Relaxed structures: AgGaS2

The crystal structure of AgGaS2 was changed from I-42d to R3m or Cc. The composition was held, and the atoms and the lattice relaxed within each structure's symmetry.

AgGaS2 (R3m), unstable to distortion according to a learned potential, relaxed in PBEsol (VASP):
{"group": "R3m", "cell": {"a": 3.554, "c": 20.357}, "sites": [["Ag", "3a", 0, 0, 0.8462], ["Ga", "3a", 0, 0, 0.0014], ["S", "3a", 0, 0, 0.2637], ["S", "3a", 0, 0, 0.7297]]}
